Relaxed structures: YHf2N3

Films of YHf2N3 with (11-20) faces were cut to different thicknesses. Each has the bulk's composition, and bare surfaces. Indices refer to the conventional cell of the ordered crystal (P-3m1). The in-plane lattice was held at the bulk's, and all atoms relaxed.

YHf2N3 (P-3m1), relaxed in r2SCAN:
{"group": "P-3m1", "cell": {"a": 3.263, "c": 8.086}, "sites": [["Hf", "2d", "1/3", "2/3", 0.338], ["N", "1b", 0, 0, 0.5], ["N", "2d", "1/3", "2/3", 0.8122], ["Y", "1a", 0, 0, 0]]}

YHf2N3 (P-3m1), relaxed in r2SCAN+SOC:
{"group": "P-3m1", "cell": {"a": 3.262, "c": 8.083}, "sites": [["Hf", "2d", "1/3", "2/3", 0.3381], ["N", "1b", 0, 0, 0.5], ["N", "2d", "1/3", "2/3", 0.8121], ["Y", "1a", 0, 0, 0]]}

The (11-20) surface of YHf2N3 (P-3m1), 4.9 Å film, relaxed in r2SCAN:
18
Lattice="8.0852 0 0 0 5.6516 0 0 0 16.2432" pbc="T T F"
Y 0 2.826 6.262
N 1.546 0.835 6.599
Hf 5.37 0.937 6.581
Hf 2.715 4.715 6.581
N 6.539 4.816 6.599
N 4.043 2.826 6.673
Y 0 0 8.122
N 4.043 0 8.122
Hf 2.7 1.877 8.122
N 6.591 1.896 8.122
N 1.494 3.755 8.122
Hf 5.385 3.775 8.122
N 1.546 0.835 9.644
N 4.043 2.826 9.57
N 6.539 4.816 9.644
Hf 5.37 0.937 9.662
Hf 2.715 4.715 9.662
Y 0 2.826 9.981

The (11-20) surface of YHf2N3 (P-3m1), 4.9 Å film, relaxed in PBEsol:
18
Lattice="8.033 0 0 0 5.6171 0 0 0 16.2432" pbc="T T F"
Y 0 2.809 6.412
N 1.531 0.827 6.572
Hf 5.305 0.925 6.633
N 4.016 2.809 6.648
Hf 2.728 4.692 6.633
N 6.502 4.79 6.572
Y 0 0 8.122
N 4.016 0 8.122
Hf 2.674 1.86 8.122
N 6.596 1.917 8.122
N 1.437 3.7 8.122
Hf 5.359 3.757 8.122
Hf 5.305 0.925 9.611
N 4.016 2.809 9.596
Hf 2.728 4.692 9.611
N 1.531 0.827 9.672
N 6.502 4.79 9.672
Y 0 2.809 9.831

The (11-20) surface of YHf2N3 (P-3m1), 6.5 Å film, relaxed in r2SCAN:
24
Lattice="8.0852 0 0 0 5.6516 0 0 0 17.8648" pbc="T T F"
Y 0 2.826 6.1
N 1.523 0.833 6.608
Hf 5.448 1.018 6.646
Hf 2.637 4.634 6.646
N 6.562 4.819 6.608
N 4.043 2.826 6.733
N 4.043 0 7.977
Hf 2.688 1.815 7.966
Hf 5.397 3.836 7.966
Y 0 0 8.093
N 6.604 1.919 8.05
N 1.481 3.732 8.05
N 1.481 0.906 9.814
Y 0 2.826 9.771
N 6.604 4.745 9.814
Hf 5.397 1.01 9.898
N 4.043 2.826 9.888
Hf 2.688 4.641 9.898
N 4.043 0 11.131
Hf 2.637 1.808 11.219
Hf 5.448 3.843 11.219
N 6.562 1.993 11.256
N 1.523 3.658 11.256
Y 0 0 11.764

The (11-20) surface of YHf2N3 (P-3m1), 6.5 Å film, relaxed in PBEsol:
24
Lattice="8.033 0 0 0 5.6171 0 0 0 17.8648" pbc="T T F"
Y 0 2.809 6.318
N 1.516 0.837 6.572
N 6.517 4.78 6.572
Hf 5.354 0.956 6.71
N 4.016 2.809 6.691
Hf 2.679 4.661 6.71
Hf 2.665 1.834 7.995
N 6.591 1.908 8.029
N 1.442 3.709 8.029
Hf 5.368 3.784 7.995
Y 0 0 8.103
N 4.016 0 8.061
N 1.442 0.901 9.836
Y 0 2.809 9.761
N 4.016 2.809 9.804
N 6.591 4.716 9.836
Hf 5.368 0.975 9.87
Hf 2.665 4.642 9.87
N 4.016 0 11.174
Hf 2.679 1.852 11.155
Hf 5.354 3.765 11.155
N 6.517 1.972 11.292
N 1.516 3.645 11.292
Y 0 0 11.547

The (11-20) surface of YHf2N3 (P-3m1), 8.1 Å film, relaxed in r2SCAN:
30
Lattice="8.0852 0 0 0 5.6516 0 0 0 19.4863" pbc="T T F"
Y 0 2.826 6.123
N 1.531 0.852 6.597
Hf 5.409 0.985 6.641
Hf 2.676 4.667 6.641
N 6.554 4.799 6.597
N 4.043 2.826 6.694
Y 0 0 8.036
Hf 2.695 1.851 8.017
N 6.602 1.907 8.05
N 1.483 3.744 8.05
Hf 5.39 3.801 8.017
N 4.043 0 8.056
N 1.503 0.93 9.743
Hf 5.312 0.938 9.743
Y 0 2.826 9.743
N 4.043 2.826 9.743
Hf 2.773 4.714 9.743
N 6.582 4.721 9.743
N 4.043 0 11.431
N 6.602 1.907 11.436
N 1.483 3.744 11.436
Y 0 0 11.45
Hf 2.695 1.851 11.469
Hf 5.39 3.801 11.469
Hf 5.409 0.985 12.845
N 4.043 2.826 12.792
Hf 2.676 4.667 12.845
N 1.531 0.852 12.889
N 6.554 4.799 12.889
Y 0 2.826 13.363

The (11-20) surface of YHf2N3 (P-3m1), 8.1 Å film, relaxed in PBEsol:
30
Lattice="8.033 0 0 0 5.6171 0 0 0 19.4863" pbc="T T F"
Y 0 2.809 6.271
N 1.518 0.854 6.603
N 6.515 4.763 6.603
Hf 5.341 0.964 6.673
N 4.016 2.809 6.689
Hf 2.692 4.653 6.673
Hf 2.676 1.845 8.044
N 6.573 1.897 8.048
N 1.46 3.72 8.048
Hf 5.357 3.773 8.044
Y 0 0 8.055
N 4.016 0 8.084
N 1.489 0.923 9.743
Hf 5.295 0.937 9.743
Y 0 2.809 9.743
N 4.016 2.809 9.743
Hf 2.738 4.68 9.743
N 6.544 4.694 9.743
Y 0 0 11.431
N 4.016 0 11.403
Hf 2.676 1.845 11.442
N 6.573 1.897 11.438
N 1.46 3.72 11.438
Hf 5.357 3.773 11.442
Hf 5.341 0.964 12.814
N 4.016 2.809 12.797
Hf 2.692 4.653 12.814
N 1.518 0.854 12.883
N 6.515 4.763 12.883
Y 0 2.809 13.215

The (11-20) surface of YHf2N3 (P-3m1), 9.7 Å film, relaxed in r2SCAN:
36
Lattice="8.0852 0 0 0 5.6516 0 0 0 21.1079" pbc="T T F"
Y 0 2.826 6.121
N 1.531 0.87 6.587
Hf 5.384 0.947 6.597
Hf 2.701 4.705 6.597
N 6.554 4.782 6.587
N 4.043 2.826 6.674
Y 0 0 8.014
Hf 2.702 1.865 7.996
Hf 5.383 3.786 7.996
N 4.043 0 8.124
N 6.587 1.894 8.059
N 1.498 3.758 8.059
N 1.503 0.932 9.745
Hf 5.34 0.931 9.742
Y 0 2.826 9.689
N 4.043 2.826 9.74
Hf 2.745 4.721 9.742
N 6.582 4.72 9.745
Y 0 0 11.419
N 4.043 0 11.368
Hf 2.745 1.895 11.366
N 6.582 1.894 11.363
N 1.503 3.758 11.363
Hf 5.34 3.757 11.366
N 1.498 0.932 13.049
N 4.043 2.826 12.984
N 6.587 4.72 13.049
Hf 5.383 0.96 13.112
Y 0 2.826 13.094
Hf 2.702 4.691 13.112
N 4.043 0 14.434
Hf 2.701 1.879 14.511
N 6.554 1.956 14.521
N 1.531 3.696 14.521
Hf 5.384 3.773 14.511
Y 0 0 14.987

The (11-20) surface of YHf2N3 (P-3m1), 9.7 Å film, relaxed in PBEsol:
36
Lattice="8.033 0 0 0 5.6171 0 0 0 21.1079" pbc="T T F"
Y 0 2.809 6.292
N 1.519 0.86 6.591
N 6.514 4.757 6.591
Hf 5.321 0.936 6.654
N 4.016 2.809 6.666
Hf 2.712 4.681 6.654
Y 0 0 8.047
Hf 2.682 1.854 8.033
Hf 5.351 3.763 8.033
N 4.016 0 8.133
N 6.565 1.892 8.061
N 1.468 3.725 8.061
N 1.491 0.927 9.749
Hf 5.31 0.933 9.747
Y 0 2.809 9.702
N 4.016 2.809 9.746
Hf 2.723 4.684 9.747
N 6.542 4.69 9.749
Y 0 0 11.406
N 4.016 0 11.362
Hf 2.723 1.876 11.361
N 6.542 1.881 11.359
N 1.491 3.736 11.359
Hf 5.31 3.741 11.361
N 1.468 0.917 13.047
N 4.016 2.809 12.975
N 6.565 4.7 13.047
Hf 5.351 0.955 13.075
Y 0 2.809 13.061
Hf 2.682 4.662 13.075
N 4.016 0 14.441
Hf 2.712 1.873 14.454
N 6.514 1.948 14.517
N 1.519 3.669 14.517
Hf 5.321 3.745 14.454
Y 0 0 14.816

The (11-20) surface of YHf2N3 (P-3m1), 9.7 Å film, relaxed in r2SCAN+SOC:
36
Lattice="8.0834 0 0 0 5.6491 0 0 0 21.1079" pbc="T T F"
Y 0 2.825 6.124
N 1.532 0.869 6.589
Hf 5.382 0.947 6.601
Hf 2.701 4.702 6.601
N 6.552 4.781 6.589
N 4.042 2.825 6.676
Y 0 0 8.016
Hf 2.702 1.864 7.998
Hf 5.381 3.785 7.998
N 4.042 0 8.124
N 6.586 1.894 8.06
N 1.498 3.755 8.06
N 1.504 0.932 9.745
Hf 5.338 0.93 9.742
Y 0 2.825 9.689
N 4.042 2.825 9.741
Hf 2.745 4.719 9.742
N 6.579 4.717 9.745
Y 0 0 11.419
N 4.042 0 11.367
Hf 2.745 1.894 11.366
N 6.579 1.893 11.363
N 1.504 3.756 11.363
Hf 5.338 3.755 11.366
N 1.498 0.931 13.048
N 4.042 2.825 12.984
N 6.586 4.718 13.048
Hf 5.381 0.961 13.11
Y 0 2.825 13.092
Hf 2.702 4.689 13.11
N 4.042 0 14.431
Hf 2.701 1.877 14.507
N 6.552 1.956 14.519
N 1.532 3.693 14.519
Hf 5.382 3.772 14.507
Y 0 0 14.984
